Orthorhombic VRh2Ag from first principles

VRh2Ag was modelled from VRh2Pt (Ama2) by replacing Pt by Ag.

The geometry is from r2SCAN (500 eV cutoff) under symmetry constraints. Values from the hybrid HSE06, PBEsol and the machine-learned potential PET-OMat-S follow a separate relaxation.

Computing times, on virtual CPUs of a shared AMD EPYC server
Method | k-points | One run
r2SCAN | 9×8×8 | 2.5 min on 1 CPU
PBEsol | 9×8×8 | 96 s on 1 CPU
r2SCAN+D3(BJ)-ATM+SOC | 9×8×8 | 2 min on 4 CPUs
HSE06 | 7×7×7 | 74 s on 8 CPUs
PET-OMat-S | n/a | under 1 s on 1 CPU
One run is the wall time to compute the 8-atom cell from scratch, at fixed geometry with those k-points, plus any analysis of its bands, orbitals and charges, which differs between methods.

HSE06 tends to make a metal's bands too wide and its moments too large, so a GGA is often nearer to measurement. The density of states is a broadened average over interpolated bands, and can be 20% or more from the value at the Fermi level itself.

The crystal is orthorhombic (Ama2). Its primitive cell in fractional coordinates:
a, b, c = 4.37, 5.529, 5.529 Å; α, β, γ = 121.36°, 90°, 90°
V 0.75 0.1541 0.813
V 0.25 0.813 0.1541
Rh 0.75 0.6897 0.3362
Rh 0.25 0.3362 0.6897
Rh 0.75 0.6829 0.8385
Rh 0.25 0.8385 0.6829
Ag 0.75 0.1777 0.3366
Ag 0.25 0.3366 0.1777

At 0 K, r2SCAN finds an imaginary vibration in a supercell of 96 atoms, which may only come from too few k-points, though PBEsol finds no imaginary vibration in a supercell of 96 atoms.

Property | r2SCAN | HSE06 | PBEsol | PET-OMat-S
Formation energy (eV/atom) | −0.060 | −0.087 | −0.069 | −0.055
Volume per atom (Å³) | 14.26 | 14.48 | 13.97 | 14.60
Bulk modulus (GPa) | n/a | n/a | 223 | 174
Density of states at E_F (states/eV per atom) | 0.60 | 0.32 | 0.64 | n/a
Shear modulus (GPa) | n/a | n/a | 84 | 69
Debye temperature from elasticity (K) | n/a | n/a | 387 | 352
Highest phonon at Γ (cm⁻¹) | n/a | n/a | 257 | 232

It has no band gap in r2SCAN, and the states at the Fermi level are mainly V d and Rh d. It has none in HSE06 either.